Relaxed structures: LiBiI4

Biaxial strain was applied to LiBiI4 in the (001) plane. Positive strain is tensile. The atoms and the rest of the lattice relaxed, so that the only stress is the imposed one.

LiBiI4 (Imma), -1% biaxial strain in the (001) plane, relaxed in r2SCAN (VASP):
{"group": "Imma", "cell": {"a": 8.545, "b": 8.758, "c": 12.433}, "sites": [["Bi", "4a", 0, 0, 0], ["I", "8h", 0, 0.014, 0.2464], ["I", "8i", 0.2409, 0.25, 0.5023], ["Li", "4c", 0.25, 0.25, 0.25]]}

LiBiI4 (Imma), -1% biaxial strain in the (001) plane, relaxed in PBE (VASP):
{"group": "Imma", "cell": {"a": 8.636, "b": 8.871, "c": 12.661}, "sites": [["Bi", "4a", 0, 0, 0], ["I", "8h", 0, 0.0178, 0.2433], ["I", "8i", 0.2435, 0.25, 0.5016], ["Li", "4c", 0.25, 0.25, 0.25]]}

LiBiI4 (Imma), -0.5% biaxial strain in the (001) plane, relaxed in r2SCAN (VASP):
{"group": "Imma", "cell": {"a": 8.588, "b": 8.802, "c": 12.375}, "sites": [["Bi", "4a", 0, 0, 0], ["I", "8h", 0, 0.0152, 0.2475], ["I", "8i", 0.2429, 0.25, 0.5029], ["Li", "4c", 0.25, 0.25, 0.25]]}

LiBiI4 (Imma), -0.5% biaxial strain in the (001) plane, relaxed in PBE (VASP):
{"group": "Imma", "cell": {"a": 8.68, "b": 8.916, "c": 12.601}, "sites": [["Bi", "4a", 0, 0, 0], ["I", "8h", 0, 0.019, 0.2444], ["I", "8i", 0.2456, 0.25, 0.5021], ["Li", "4c", 0.25, 0.25, 0.25]]}

LiBiI4 (Imma), +0.5% biaxial strain in the (001) plane, relaxed in r2SCAN (VASP):
{"group": "Imma", "cell": {"a": 8.674, "b": 8.891, "c": 12.259}, "sites": [["Bi", "4a", 0, 0, 0], ["I", "8h", 0, 0.0176, 0.7504], ["I", "8i", 0.2469, 0.25, 0.4958], ["Li", "4d", 0.25, 0.25, 0.75]]}

LiBiI4 (Imma), +0.5% biaxial strain in the (001) plane, relaxed in PBE (VASP):
{"group": "Imma", "cell": {"a": 8.767, "b": 9.006, "c": 12.476}, "sites": [["Bi", "4a", 0, 0, 0], ["I", "8h", 0, 0.0214, 0.7534], ["I", "8i", 0.2497, 0.25, 0.4967], ["Li", "4d", 0.25, 0.25, 0.75]]}

LiBiI4 (Imma), +1% biaxial strain in the (001) plane, relaxed in r2SCAN (VASP):
{"group": "Imma", "cell": {"a": 8.718, "b": 8.935, "c": 12.199}, "sites": [["Bi", "4a", 0, 0, 0], ["I", "8h", 0, 0.0189, 0.7492], ["I", "8i", 0.2489, 0.25, 0.495], ["Li", "4d", 0.25, 0.25, 0.75]]}

LiBiI4 (Imma), +1% biaxial strain in the (001) plane, relaxed in PBE (VASP):
{"group": "Imma", "cell": {"a": 8.811, "b": 9.05, "c": 12.41}, "sites": [["Bi", "4a", 0, 0, 0], ["I", "8h", 0, 0.0226, 0.7522], ["I", "8i", 0.2483, 0.25, 0.0039], ["Li", "4d", 0.25, 0.25, 0.75]]}

LiBiI4 (Imma), +1% biaxial strain in the (001) plane, other dimensions held, relaxed in r2SCAN (VASP):
{"group": "Imma", "cell": {"a": 8.718, "b": 8.935, "c": 12.318}, "sites": [["Bi", "4a", 0, 0, 0], ["I", "8h", 0, 0.0187, 0.7514], ["I", "8i", 0.2487, 0.25, 0.4958], ["Li", "4d", 0.25, 0.25, 0.75]]}

LiBiI4 (Imma), +1% biaxial strain in the (001) plane, other dimensions held, relaxed in PBE (VASP):
{"group": "Imma", "cell": {"a": 8.811, "b": 9.05, "c": 12.54}, "sites": [["Bi", "4a", 0, 0, 0], ["I", "8h", 0, 0.0224, 0.7545], ["I", "8i", 0.2485, 0.25, 0.0032], ["Li", "4d", 0.25, 0.25, 0.75]]}
